Computed properties of AuAgPd6In4 (P3m1)

This crystal was built from AuAgCu6In4 (P3m1; itself made from Cu2In by substitution) by replacing Cu by Pd.

r2SCAN: meta-GGA DFT (VASP), gave the structure
HSE06: hybrid DFT (VASP), at the r2SCAN geometry
PBEsol: plane-wave DFT (VASP), relaxed for itself

Computing times, on virtual CPUs of a shared Intel Xeon server
Method | k-points | One run
r2SCAN (VASP) | 9×9×3 | 4.7 min on 12 CPUs
PBEsol (VASP) | 9×9×3 | 1.7 min on 4 CPUs
MS2 (VASP) | 9×9×3 | 5.2 min on 16 CPUs
mBEEF (VASP) | 9×9×3 | 3.8 min on 16 CPUs
HSE06 (VASP) | 10×10×4 | 4.2 h on 16 CPUs
One run is the wall time to compute the 12-atom cell from scratch, at fixed geometry with those k-points, plus any analysis of its bands, orbitals and charges, which differs between methods. HSE06 (VASP) takes its exact exchange from every second k-point along each axis.

A machine-learned potential finds that this structure, once disturbed, distorts and gains at least 16 meV per atom. Optical values are for the mean permittivity over polarisations, from direct transitions, broadened by 0.1 eV or more, and lack excitons, local fields and phonons. They have a k-mesh of their own (12×12×4), which can leave them a few per cent off. Free electrons have Gaussian fillings of 0.2 eV here, and an assumed damping of 0.1 eV. In tests on known metals, the reflectance of orange or red light was typically 5 points off, but up to 30 in coloured ones such as copper and gold. In tests on known crystals, the index and extinction at 193 nm were typically 0.1 off, and at times 0.6. HSE06 tends to make a metal's bands too wide and its moments too large, so a GGA is often nearer to measurement. The density of states is a broadened average over interpolated bands, and can be 20% or more from the value at the Fermi level itself.

The crystal is trigonal (P3m1). Its primitive cell in POSCAR format:
AuAgPd6In4
1.0
4.5533 0 0
-2.2766 3.9432 0
0 0 11.4769
Pd Ag In Au
6 1 4 1
Direct
0.3333 0.6667 0.0037
0.3333 0.6667 0.2497
0 0 0.1475
0.6667 0.3333 0.3523
0.3333 0.6667 0.4945
0.3333 0.6667 0.7512
0.6667 0.3333 0.8429
0 0 0.3895
0.6667 0.3333 0.1111
0 0 0.9096
0.6667 0.3333 0.5899
0 0 0.6581

Formation energy (eV/atom): r2SCAN gives −0.427, PBEsol gives −0.401
Volume per atom (Å³): r2SCAN gives 17.17, PBEsol gives 16.71
Reflectance at 589 nm (%): r2SCAN gives 61.7, PBEsol gives 59.8
Refractive index at 589 nm: r2SCAN gives 1.63, PBEsol gives 1.70
Extinction coefficient at 193 nm: r2SCAN gives 1.65, PBEsol gives 1.70
Density of states within 0.4 eV of E_F (states/eV per atom): r2SCAN gives 0.34, HSE06 gives 0.29, PBEsol gives 0.35

It has no band gap in r2SCAN. It has none in HSE06 either.

At 0 K, the machine-learned potential MACE-MPA-0 finds almost no stiffness against one strain.